Computed properties of Nb4Co (Ibam)

This crystal was modelled from Zr4Co (Ibam) by replacing Zr by Nb.

Method
The geometry is from r2SCAN (VASP, 450 eV cutoff) under symmetry constraints. Single-point runs followed with HLE17 (VASP). Values from PBEsol (VASP) and the machine-learned potential MACE-MPA-0 follow a separate relaxation.

Computing times, on virtual CPUs of a shared AMD EPYC server
Method | k-points | One run
r2SCAN (VASP) | 6×6×6 | not given
r2SCAN (GPAW) | 6×6×6 | 16 min on 8 CPUs
PBEsol (VASP) | 6×6×6 | not given
HLE17 (VASP) | 6×6×6 | not given
MACE-MPA-0 | n/a | under 1 s on 1 CPU
One run is the wall time to compute the 10-atom cell from scratch, at fixed geometry with those k-points, plus any analysis of its bands, orbitals and charges, which differs between methods.

A machine-learned potential finds that this structure, once disturbed, distorts and gains at least 37 meV per atom. The properties listed below are for a state with no moment on Co. HLE17 is the meta-GGA TPSS with its exchange raised by a quarter and its correlation halved, for band gaps. The density of states is a broadened average over interpolated bands, and can be 20% or more from the value at the Fermi level itself.

Structure
data_Nb4Co
_symmetry_space_group_name_H-M 'Ibam'
_symmetry_Int_Tables_number 72
_cell_length_a 5.937
_cell_length_b 11.443
_cell_length_c 4.939
_cell_angle_alpha 90
_cell_angle_beta 90
_cell_angle_gamma 90
loop_
_atom_site_label
_atom_site_fract_x
_atom_site_fract_y
_atom_site_fract_z
Co1 0 0 0.25
Nb1 0.3587 0.3199 0
Nb2 0.3537 0.0839 0

Properties
Property | r2SCAN | PBEsol | MACE-MPA-0 | HLE17
Formation energy (eV/atom) | 0.111 | 0.066 | 0.045 | n/a
Volume per atom (Å³) | 16.78 | 16.35 | 16.95 | n/a
Density of states at E_F (states/eV per atom) | 0.94 | 1.04 | n/a | 1.12

It has no band gap in r2SCAN, and the states at the Fermi level are mainly Nb d and Co d.

Stability
At 0 K, MACE-MPA-0 finds a vibration that is very soft or unstable. In r2SCAN it is unstable against its elements.